Relaxed structures: In5Cl3I2

Films of In5Cl3I2 with (100) faces were cut to different thicknesses. Each has the bulk's composition, and bare surfaces. Indices refer to the conventional cell of the ordered crystal (C2/m). The in-plane lattice was held at the bulk's, and all atoms relaxed.

The (100) surface of In5Cl3I2 (C2/m), 6.3 Å film, relaxed in HSE06 (VASP):
10
Lattice="11.8229 0 0 0 4.7541 0 0 0 18.4467" pbc="T T F"
In 0.489 0 6.91
I 6.572 0 7.313
In 8.79 2.377 7.585
Cl 1.725 2.377 8.097
Cl 10.769 0 9.223
In 4.858 2.377 9.223
Cl 7.99 2.377 10.349
In 0.925 2.377 10.861
I 3.143 0 11.134
In 9.226 0 11.537

The (100) surface of In5Cl3I2 (C2/m), 6.3 Å film, relaxed in PBEsol (GPAW):
10
Lattice="10.9752 0 0 0 4.7866 0 0 0 18.4467" pbc="T T F"
In 0.349 0 6.845
I 6.205 0 7.487
In 8.346 2.393 7.711
Cl 1.519 2.393 8.012
Cl 9.997 0 9.223
In 4.509 2.393 9.223
Cl 7.499 2.393 10.435
In 0.672 2.393 10.735
I 2.813 0 10.959
In 8.669 0 11.602

The (100) surface of In5Cl3I2 (C2/m), 6.3 Å film, relaxed in r2SCAN (VASP):
10
Lattice="11.3118 0 0 0 4.8247 0 0 0 18.4467" pbc="T T F"
In 0.444 0 6.881
I 6.353 0 7.372
In 8.539 2.412 7.611
Cl 1.58 2.412 8.104
Cl 10.303 0 9.223
In 4.648 2.412 9.223
Cl 7.715 2.412 10.343
In 0.756 2.412 10.835
I 2.942 0 11.074
In 8.851 0 11.565

The (100) surface of In5Cl3I2 (C2/m), 12.7 Å film, relaxed in HSE06 (VASP):
20
Lattice="11.8229 0 0 0 4.7541 0 0 0 24.7771" pbc="T T F"
I 7.311 0 6.718
In 0.132 0 7.492
In 9.267 2.377 7.562
Cl 1.736 2.377 8.204
In 5.264 2.377 8.505
Cl 7.901 2.377 9.945
Cl 11.3 0 10.206
I 4.18 0 10.831
In 1.503 2.377 11.006
In 8.82 0 11.764
In 5.753 2.377 13.013
In 1.247 0 13.771
I 10.393 2.377 13.946
Cl 3.273 2.377 14.571
Cl 6.671 0 14.832
In 9.309 0 16.272
Cl 1.013 0 16.573
In 5.305 0 17.215
In 2.617 2.377 17.286
I 7.262 2.377 18.06

The (100) surface of In5Cl3I2 (C2/m), 12.7 Å film, relaxed in PBEsol (GPAW):
20
Lattice="10.9752 0 0 0 4.7866 0 0 0 24.7771" pbc="T T F"
I 6.727 0 6.949
In 8.684 2.393 7.603
In 0.038 0 7.723
Cl 1.605 2.393 8.368
In 4.834 2.393 8.657
Cl 7.475 2.393 10.022
Cl 10.472 0 10.393
I 3.965 0 10.937
In 1.394 2.393 11.179
In 7.963 0 11.81
In 5.564 2.393 12.967
In 1.159 0 13.599
I 9.562 2.393 13.84
Cl 3.055 2.393 14.384
Cl 6.053 0 14.755
In 8.694 0 16.12
Cl 0.948 0 16.409
In 2.515 2.393 17.054
In 4.844 0 17.174
I 6.801 2.393 17.828

The (100) surface of In5Cl3I2 (C2/m), 12.7 Å film, relaxed in r2SCAN (VASP):
20
Lattice="11.3118 0 0 0 4.8247 0 0 0 24.7771" pbc="T T F"
I 7.083 0 6.798
In 0.153 0 7.541
In 9.009 2.412 7.57
Cl 1.701 2.412 8.322
In 5.016 2.412 8.547
Cl 7.675 2.412 9.95
Cl 10.783 0 10.226
I 4.084 0 10.846
In 1.422 2.412 11.093
In 8.283 0 11.72
In 5.66 2.412 13.057
In 1.209 0 13.684
I 9.859 2.412 13.931
Cl 3.16 2.412 14.551
Cl 6.268 0 14.827
In 8.926 0 16.23
Cl 0.93 0 16.455
In 4.933 0 17.207
In 2.478 2.412 17.236
I 6.86 2.412 17.979

The (100) surface of In5Cl3I2 (C2/m), 19.0 Å film, relaxed in HSE06 (VASP):
30
Lattice="11.8229 0 0 0 4.7541 0 0 0 31.1076" pbc="T T F"
I 8.187 0 6.398
In 0.926 0 7.177
In 10.103 2.377 7.264
Cl 2.535 2.377 7.889
In 6.035 2.377 8.133
Cl 8.731 2.377 9.666
Cl 0.308 0 9.907
I 4.96 0 10.304
In 2.357 2.377 10.678
In 9.614 0 11.368
In 5.447 2.377 13.092
I 11.383 2.377 13.556
In 1.961 0 14.049
Cl 6.719 0 14.47
In 9.715 0 15.554
Cl 3.804 2.377 15.554
Cl 0.888 0 16.637
In 5.646 0 17.059
I 8.047 2.377 17.551
In 2.16 2.377 18.015
In 9.816 0 19.739
In 5.25 2.377 20.429
I 2.647 0 20.803
Cl 7.299 0 21.201
Cl 10.699 2.377 21.441
In 1.572 2.377 22.975
Cl 5.072 2.377 23.218
In 9.327 2.377 23.844
In 6.681 0 23.93
I 11.243 0 24.71

The (100) surface of In5Cl3I2 (C2/m), 19.0 Å film, relaxed in PBEsol (GPAW):
30
Lattice="10.9752 0 0 0 4.7866 0 0 0 31.1076" pbc="T T F"
I 7.702 0 7.085
In 0.827 0 7.822
In 9.533 2.393 8.002
Cl 2.393 2.393 8.412
In 5.604 2.393 8.505
Cl 8.07 2.393 10.308
Cl 0.331 0 10.53
I 4.661 0 10.569
In 2.27 2.393 11.204
In 8.761 0 11.938
In 5.136 2.393 13.123
I 10.635 2.393 13.745
In 2.003 0 14.015
Cl 6.137 0 14.522
In 9.018 0 15.554
Cl 3.531 2.393 15.554
Cl 0.924 0 16.585
In 5.059 0 17.093
I 7.402 2.393 17.363
In 1.925 2.393 17.984
In 9.275 0 19.17
In 4.792 2.393 19.903
I 2.4 0 20.539
Cl 6.731 0 20.578
Cl 9.967 2.393 20.8
In 1.458 2.393 22.603
Cl 4.669 2.393 22.696
In 8.504 2.393 23.106
In 6.235 0 23.285
I 10.334 0 24.023

The (100) surface of In5Cl3I2 (C2/m), 19.0 Å film, relaxed in r2SCAN (VASP):
30
Lattice="11.3118 0 0 0 4.8247 0 0 0 31.1076" pbc="T T F"
I 7.972 0 6.635
In 0.901 0 7.429
In 9.819 2.412 7.533
Cl 2.467 2.412 8.147
In 5.771 2.412 8.213
Cl 8.381 2.412 9.873
Cl 0.3 0 10.147
I 4.863 0 10.36
In 2.322 2.412 10.905
In 9.051 0 11.544
In 5.283 2.412 13.127
I 10.913 2.412 13.612
In 1.982 0 13.991
Cl 6.339 0 14.534
In 9.295 0 15.554
Cl 3.639 2.412 15.554
Cl 0.94 0 16.573
In 5.296 0 17.117
I 7.677 2.412 17.496
In 1.996 2.412 17.981
In 9.54 0 19.564
In 4.956 2.412 20.203
I 2.415 0 20.748
Cl 6.978 0 20.96
Cl 10.209 2.412 21.235
In 1.507 2.412 22.895
Cl 4.811 2.412 22.96
In 8.771 2.412 23.575
In 6.377 0 23.678
I 10.619 0 24.473
